Relaxed structures: LiPdGa2

In LiPdGa2, every Pd atom was replaced by Ni, Ag or Pt. Each began in the structure of LiPdGa2, and the atoms and the lattice relaxed within its symmetry.

LiPdGa2 (Fm-3m), relaxed in vdW-DF2 (SIESTA):
{"group": "Fm-3m", "cell": {"a": 6.508}, "sites": [["Ga", "8c", 0.25, 0.25, 0.25], ["Li", "4b", 0, 0, 0.5], ["Pd", "4a", 0, 0, 0]]}

LiNiGa2 (Fm-3m), relaxed in PBEsol (VASP):
{"group": "Fm-3m", "cell": {"a": 5.828}, "sites": [["Ga", "8c", 0.25, 0.25, 0.25], ["Li", "4b", 0, 0, 0.5], ["Ni", "4a", 0, 0, 0]]}

LiNiGa2 (Fm-3m), relaxed in vdW-DF2 (SIESTA):
{"group": "Fm-3m", "cell": {"a": 6.178}, "sites": [["Ga", "8c", 0.25, 0.25, 0.25], ["Li", "4b", 0, 0, 0.5], ["Ni", "4a", 0, 0, 0]]}

LiAgGa2 (Fm-3m), unstable to distortion according to a learned potential, relaxed in PBEsol (VASP):
{"group": "Fm-3m", "cell": {"a": 6.313}, "sites": [["Ag", "4a", 0, 0, 0], ["Ga", "8c", 0.25, 0.25, 0.25], ["Li", "4b", 0, 0, 0.5]]}

LiAgGa2 (Fm-3m), unstable to distortion according to a learned potential, relaxed in r2SCAN (GPAW):
{"group": "Fm-3m", "cell": {"a": 6.352}, "sites": [["Ag", "4a", 0, 0, 0], ["Ga", "8c", 0.25, 0.25, 0.25], ["Li", "4b", 0, 0, 0.5]]}

LiAgGa2 (Fm-3m), unstable to distortion according to a learned potential, relaxed in vdW-DF2 (SIESTA):
{"group": "Fm-3m", "cell": {"a": 6.813}, "sites": [["Ag", "4a", 0, 0, 0], ["Ga", "8c", 0.25, 0.25, 0.25], ["Li", "4b", 0, 0, 0.5]]}

LiPtGa2 (Fm-3m), relaxed in vdW-DF2 (SIESTA):
{"group": "Fm-3m", "cell": {"a": 6.477}, "sites": [["Ga", "8c", 0.25, 0.25, 0.25], ["Li", "4b", 0, 0, 0.5], ["Pt", "4a", 0, 0, 0]]}

LiAgGa2 (Fm-3m), held on the lattice of LiPdGa2, relaxed in PBEsol (VASP):
{"group": "Fm-3m", "cell": {"a": 6.084}, "sites": [["Ag", "4a", 0, 0, 0], ["Ga", "8c", 0.25, 0.25, 0.25], ["Li", "4b", 0, 0, 0.5]]}

LiAgGa2 (Fm-3m), held on the lattice of LiPdGa2, relaxed in PBE (GPAW):
{"group": "Fm-3m", "cell": {"a": 6.189}, "sites": [["Ag", "4a", 0, 0, 0], ["Ga", "8c", 0.25, 0.25, 0.25], ["Li", "4b", 0, 0, 0.5]]}

LiAgGa2 (Fm-3m), held on the lattice of LiPdGa2, relaxed in vdW-DF2 (SIESTA):
{"group": "Fm-3m", "cell": {"a": 6.509}, "sites": [["Ag", "4a", 0, 0, 0], ["Ga", "8c", 0.25, 0.25, 0.25], ["Li", "4b", 0, 0, 0.5]]}
